Relaxed structures: SrInCrO4

In SrInCrO4, every Cr atom was replaced by V or Mn. Each began in the structure of SrInCrO4, and the atoms and the lattice relaxed within its symmetry.

SrInCrO4 (I4mm), spin-polarized, not the ground state, unstable to distortion according to a learned potential, relaxed in PBEsol (VASP):
{"group": "I4mm", "cell": {"a": 3.791, "c": 11.882}, "sites": [["Cr", "2a", 0, 0, 0.9998], ["In", "2a", 0, 0, 0.357], ["O", "2a", 0, 0, 0.1752], ["O", "2a", 0, 0, 0.8406], ["O", "4b", 0, 0.5, 0.491], ["Sr", "2a", 0, 0, 0.6454]]}

SrInVO4 (I4mm), unstable to distortion according to a learned potential, relaxed in PBEsol (VASP):
{"group": "I4mm", "cell": {"a": 3.782, "c": 12.637}, "sites": [["In", "2a", 0, 0, 0.3452], ["O", "2a", 0, 0, 0.1534], ["O", "2a", 0, 0, 0.8514], ["O", "4b", 0, 0.5, 0.0027], ["Sr", "2a", 0, 0, 0.6465], ["V", "2a", 0, 0, 0.9982]]}

SrInMnO4 (I4mm), spin-polarized, not the ground state, unstable to distortion according to a learned potential, relaxed in PBEsol (VASP):
{"group": "I4mm", "cell": {"a": 3.793, "c": 11.889}, "sites": [["In", "2a", 0, 0, 0.3566], ["Mn", "2a", 0, 0, 0.9997], ["O", "2a", 0, 0, 0.1716], ["O", "2a", 0, 0, 0.8411], ["O", "4b", 0, 0.5, 0.4931], ["Sr", "2a", 0, 0, 0.6448]]}

SrInVO4 (I4mm), held on the lattice of SrInCrO4, relaxed in r2SCAN (VASP):
{"group": "I4mm", "cell": {"a": 3.833, "c": 11.813}, "sites": [["In", "2a", 0, 0, 0.3504], ["O", "2a", 0, 0, 0.161], ["O", "2a", 0, 0, 0.8449], ["O", "4b", 0, 0.5, 0.0002], ["Sr", "2a", 0, 0, 0.6446], ["V", "2a", 0, 0, 0.9988]]}

SrInVO4 (I4mm), held on the lattice of SrInCrO4, relaxed in PBEsol (VASP):
{"group": "I4mm", "cell": {"a": 3.791, "c": 11.881}, "sites": [["In", "2a", 0, 0, 0.3487], ["O", "2a", 0, 0, 0.1603], ["O", "2a", 0, 0, 0.845], ["O", "4b", 0, 0.5, 0.0011], ["Sr", "2a", 0, 0, 0.645], ["V", "2a", 0, 0, 0.9988]]}
